Computed properties of FeCoPt2B2 (Fmm2)

This crystal was modelled from FeCoNi2B2 (Fmm2; itself made from Ni2B by substitution) by replacing Ni by Pt.

The geometry is from PBEsol (VASP, 520 eV cutoff) under symmetry constraints. Single-point runs followed with revTPSS (VASP) and LDA (GPAW). Values from the machine-learned potential PET-OMat-S follow a separate relaxation.

Computing times, on virtual CPUs of a shared server
Method | k-points | One run
PBEsol (VASP) | 11×11×11 | not given
LDA (GPAW) | 11×11×11 | 8.9 min on 8 CPUs
revTPSS (VASP) | 11×11×11 | not given
PET-OMat-S | n/a | under 1 s on 1 CPU
One run is the wall time to compute the 6-atom cell from scratch, at fixed geometry with those k-points, plus any analysis of its bands, orbitals and charges, which differs between methods.

A machine-learned potential finds that this structure, once disturbed, distorts and gains at least 69 meV per atom. The density of states is a broadened average over interpolated bands, and can be 20% or more from the value at the Fermi level itself. Bulk FeCoPt2B2 was computed with parallel spins. At its relaxed geometry under PBEsol, one antiparallel start ends within 15 meV per magnetic atom, so the true order is left open.

Orthorhombic, Fmm2 (No. 42), with a = 4.786 Å, b = 7.354 Å, c = 7.241 Å
B 8b (1/4, 1/4, 0.251)
Fe 4a (0, 0, 0.675)
Co 4a (0, 0, 0.324)
Pt 8c (0, 0.176, 0.000)

At 0 K, PET-OMat-S finds it unstable, with imaginary vibration at the zone centre (down to 80i cm⁻¹).

Property | Method and value
Formation energy (eV/atom) | PBEsol gives −0.067, PET-OMat-S gives −0.032
Spin moment per atom (μB) | PBEsol gives 0.58, revTPSS gives 0.62, LDA gives 0.54
Volume per atom (Å³) | PBEsol gives 10.62, PET-OMat-S gives 10.96
Density of states at E_F (states/eV per atom) | PBEsol gives 0.71, revTPSS gives 0.63, LDA gives 0.77

It has no band gap in PBEsol, and the states at the Fermi level are mainly Fe d, Co d and Pt d.